Hexagonal Cr3Al9Si from first principles

The starting structure is Materials Project mp-1214838.

Method
VASP relaxed the atoms and the lattice in PBE, with PBE PAW potentials (Al, Si, Cr_pv), a 520 eV cutoff, Gaussian smearing of 0.1 eV and 4×4×4 k-points along the computed cell's own vectors. The spins are collinear and spin–orbit coupling is left out, so no moment has an orbital part. An atom's moment is the part within a sphere round it, so the atoms' moments needn't add up to the cell's.

Computing times, on virtual CPUs of a shared server
Method | k-points | Work | Runs | Total CPU time
PBE (VASP) | 4×4×4 | 1 cell of 26 atoms, relaxed | 4 | 2 h
A total includes any relaxation, mostly from another method's geometry, and further runs for band edges, spin states, other properties or references, whose cells and meshes can differ.

The PBE formation energy is against the pure elements, each relaxed by the same method, and has no fitted corrections. In a test on known compounds, such values lay typically 0.05 eV per atom from measured enthalpies, and over 0.18 in one case of ten. It doesn't show whether the crystal is stable against other compounds.

Structure
The crystal is hexagonal, P63/mmc (No. 194), with a = 7.511 Å, c = 7.822 Å. These and the sites are of the conventional cell, and the computed one has 26 atoms.

Element | Site | Position | Spin moment in PBE (μB)
Al | 6h | 0.0861, 0.5430, 1/4 | 0.00
Al | 12k | 0.4032, 0.2016, 0.0626 | 0.00
Si | 2a | 0, 0, 0 | 0.00
Cr | 6h | 0.1158, 0.2316, 1/4 | 0.00

Results
Property | Method and value
Net spin moment of the 26-atom cell | PBE gives 0.00 μB
Formation energy | PBE gives −0.183 eV/atom
Volume | PBE gives 14.70 Å³ per atom

In PBE the state given has no atom with a moment of 0.1 μB or more, and no gap or one of under 0.1 eV. Its spins started with sizes of 3 μB on Cr. The crystal was first relaxed from a start with parallel spins, and two other patterns of signs were then tried at that geometry. Both ended with much the same moments as the first. An order that wasn't tried may lie lower. The relaxation kept the symmetry of the atoms and their starting spins. Any distortions of under 0.02 Å were then averaged out.